Relaxed structures: GaAl3PSb2As

In GaAl3PSb2As, one Sb atom in 8 (next to 4 Al) was replaced by Ge, Sn or Te. All runs used one cell of 32 atoms, in which the atoms and the lattice relaxed.

Ge substituting for Sb (next to 4 Al) in GaAl3PSb2As (Pm), 1 in 8, relaxed in r2SCAN:
32
Lattice="-6.8039 0 -7.1548 6.8168 0 -7.167 6.8104 -8.1502 -0.0061" pbc="T T T"
Ga 6.651 -8.14 -13.226
P 4.265 -4.088 -13.205
Al 3.519 -6.113 -12.12
Al 3.537 -2.045 -12.129
Sb 0.874 -2.039 -11.968
Sb 4.272 -6.113 -9.561
Sb -2.539 -2.061 -9.551
Sb 4.271 -2.014 -9.557
Al 6.913 -6.113 -9.436
Al 0.108 -2.032 -9.42
As 7.703 -8.142 -8.289
Al 10.188 -7.999 -8.274
As 0.849 -4.094 -8.294
As 7.703 -4.084 -8.289
Al 3.311 -4.07 -8.178
Al -3.499 -0.005 -8.171
Ga 6.645 -8.14 -6.071
P 11.069 -8.137 -6.05
Ga -0.166 -4.085 -6.059
Ga 6.645 -4.085 -6.071
P 4.259 -8.136 -5.999
P 4.259 -4.09 -5.999
Al 3.531 -2.03 -4.969
Sb 0.893 -6.113 -4.8
Al 3.574 -6.113 -4.8
Sb 7.662 -6.113 -4.778
Sb 0.868 -2.036 -4.807
Ge 4.277 -6.113 -2.422
Al 6.73 -6.113 -2.267
Al 0.101 -2.043 -2.259
As 7.653 -8.131 -1.139
Al 3.371 -4.226 -1.107

Ge substituting for Sb (next to 4 Al) in GaAl3PSb2As (Pm), 1 in 8, relaxed in PBEsol:
32
Lattice="-6.7842 0 -7.14 6.7965 0 -7.1516 6.7903 -8.1239 -0.0058" pbc="T T T"
Ga 6.625 -8.115 -13.196
P 4.253 -4.073 -13.179
Al 3.511 -6.093 -12.099
Al 3.529 -2.037 -12.107
Sb 0.872 -2.032 -11.941
Sb 4.261 -6.093 -9.547
Sb -2.535 -2.055 -9.535
Sb 4.255 -2.007 -9.541
Al 6.897 -6.093 -9.416
Al 0.108 -2.025 -9.399
As 7.681 -8.117 -8.261
Al 10.159 -7.971 -8.256
As 0.844 -4.083 -8.271
As 7.681 -4.069 -8.261
Al 3.302 -4.058 -8.162
Al -3.488 -0.004 -8.156
Ga 6.62 -8.112 -6.053
Ga 6.62 -4.073 -6.053
P 4.247 -8.107 -5.988
P 11.037 -8.113 -6.039
Ga -0.171 -4.071 -6.044
P 4.247 -4.079 -5.988
Al 3.522 -2.025 -4.961
Sb 0.892 -6.093 -4.791
Al 3.565 -6.093 -4.798
Sb 7.642 -6.093 -4.762
Sb 0.866 -2.03 -4.795
Ge 4.261 -6.093 -2.426
Al 6.709 -6.093 -2.259
Al 0.102 -2.037 -2.253
As 7.629 -8.102 -1.131
Al 3.362 -4.215 -1.105

Sn substituting for Sb (next to 4 Al) in GaAl3PSb2As (Pm), 1 in 8, relaxed in r2SCAN:
32
Lattice="-6.8352 0 -7.1965 6.8501 0 -7.2106 6.8426 -8.1846 -0.007" pbc="T T T"
Ga -0.158 0 -13.303
P 4.289 -4.08 -13.245
Al 3.55 -6.138 -12.197
Al 3.541 -2.032 -12.191
Sb 0.871 -2.044 -12.035
Sb 4.302 -6.138 -9.625
Sb -2.545 -2.099 -9.615
Sb 4.298 -1.993 -9.622
Al 6.957 -6.138 -9.499
Al 0.106 -2.058 -9.48
As 0.895 -4.091 -8.33
Al 3.36 -4.067 -8.256
As 7.694 -4.086 -8.328
As 0.851 -0.007 -8.321
Al 10.164 -8.122 -8.23
Al -3.482 -0.025 -8.249
Ga 6.672 -8.179 -6.088
Ga -0.165 -4.092 -6.1
P 4.279 -4.09 -6.069
Ga 6.672 -4.098 -6.088
P -2.564 -0.002 -6.062
P 4.281 -0.012 -6.042
Al 3.54 -6.138 -4.978
Al 3.534 -2.06 -4.987
Sb 0.865 -6.138 -4.849
Sb 7.722 -6.138 -4.833
Sb 0.864 -2.048 -4.831
Sn 4.31 -6.138 -2.455
Al 6.922 -6.138 -2.278
Al 0.099 -2.035 -2.276
As 0.887 -0.001 -1.126
Al 3.314 -4.154 -1.02

Sn substituting for Sb (next to 4 Al) in GaAl3PSb2As (Pm), 1 in 8, relaxed in PBEsol:
32
Lattice="-6.8122 0 -7.1795 6.8247 0 -7.1914 6.8185 -8.1626 -0.0059" pbc="T T T"
Ga -0.163 0 -13.268
P 4.273 -4.067 -13.211
Al 3.54 -6.122 -12.171
Al 3.528 -2.025 -12.162
Sb 0.866 -2.038 -12.004
Sb 4.284 -6.122 -9.606
Sb -2.54 -2.102 -9.595
Sb 4.278 -1.979 -9.601
Al 6.936 -6.122 -9.474
Al 0.106 -2.053 -9.456
As 0.891 -4.081 -8.302
As 7.661 -4.074 -8.297
As 0.843 -0.008 -8.291
Al 10.127 -8.093 -8.207
Al 3.353 -4.053 -8.24
Al -3.466 -0.028 -8.234
Ga 6.642 -8.156 -6.066
Ga -0.17 -4.081 -6.083
P 4.263 -4.08 -6.055
Ga 6.642 -4.088 -6.066
P -2.555 -0.001 -6.049
P 4.267 -0.014 -6.025
Al 3.528 -6.122 -4.973
Al 3.522 -2.056 -4.977
Sb 0.861 -6.122 -4.837
Sb 7.696 -6.122 -4.818
Sb 0.86 -2.043 -4.819
Sn 4.292 -6.122 -2.457
Al 6.9 -6.122 -2.27
Al 0.1 -2.028 -2.271
As 0.885 0 -1.117
Al 3.302 -4.151 -1.015

Te substituting for Sb (next to 4 Al) in GaAl3PSb2As (Pm), 1 in 8, relaxed in r2SCAN:
32
Lattice="-6.7575 0 -7.2022 6.7775 0 -7.2211 6.7675 -8.3018 -0.0095" pbc="T T T"
Ga -0.133 -0.001 -13.308
P 4.234 -4.164 -13.246
Al 3.503 -6.226 -12.184
Al 3.511 -2.08 -12.206
Sb 0.852 -2.078 -12.062
Sb 4.234 -6.226 -9.605
Sb -2.519 -2.074 -9.611
Sb 4.248 -2.077 -9.62
Al 6.885 -6.226 -9.506
Al 0.133 -2.072 -9.507
As 7.628 -8.295 -8.377
As 7.628 -4.157 -8.377
As 0.843 -4.143 -8.355
Al 3.321 -4.148 -8.257
Al 3.312 -0.067 -8.216
Al -3.447 -0.003 -8.248
Ga -0.143 -4.15 -6.097
Ga 6.622 -4.143 -6.123
Ga -0.146 -0.008 -6.113
P 10.991 -8.288 -6.043
P 4.223 -4.141 -6.045
P -2.544 -0.01 -6.035
Al 3.485 -6.226 -5.087
Al 3.501 -2.071 -4.995
Sb 7.59 -6.226 -4.87
Sb 0.842 -6.226 -4.836
Sb 0.842 -2.073 -4.85
Te 4.234 -6.226 -2.387
Al 6.97 -6.226 -2.299
Al 0.123 -2.079 -2.295
As 0.833 -0.008 -1.143
Al 3.302 -4.084 -1.004

Te substituting for Sb (next to 4 Al) in GaAl3PSb2As (Pm), 1 in 8, relaxed in PBEsol:
32
Lattice="-6.7281 0 -7.1851 6.7495 0 -7.2052 6.7388 -8.2857 -0.0101" pbc="T T T"
Ga -0.134 0 -13.275
P 4.218 -4.159 -13.211
Al 3.49 -6.214 -12.157
Al 3.502 -2.079 -12.182
Sb 0.849 -2.074 -12.038
Sb 4.208 -6.214 -9.583
Sb -2.509 -2.066 -9.592
Sb 4.23 -2.076 -9.602
Al 6.855 -6.214 -9.488
Al 0.141 -2.067 -9.489
As 7.593 -8.278 -8.357
As 7.593 -4.151 -8.357
As 0.834 -4.133 -8.33
Al 3.306 -4.139 -8.232
Al 3.303 -0.065 -8.198
Al -3.433 -0.004 -8.222
Ga -0.145 -4.143 -6.08
Ga 6.591 -4.134 -6.112
Ga -0.148 -0.009 -6.102
P 10.947 -8.269 -6.026
P 4.207 -4.131 -6.025
P -2.532 -0.012 -6.015
Al 3.477 -6.214 -5.071
Al 3.491 -2.063 -4.987
Sb 7.554 -6.214 -4.868
Sb 0.838 -6.214 -4.827
Sb 0.838 -2.069 -4.843
Te 4.218 -6.214 -2.386
Al 6.95 -6.214 -2.299
Al 0.13 -2.076 -2.293
As 0.824 -0.009 -1.135
Al 3.292 -4.078 -1.003
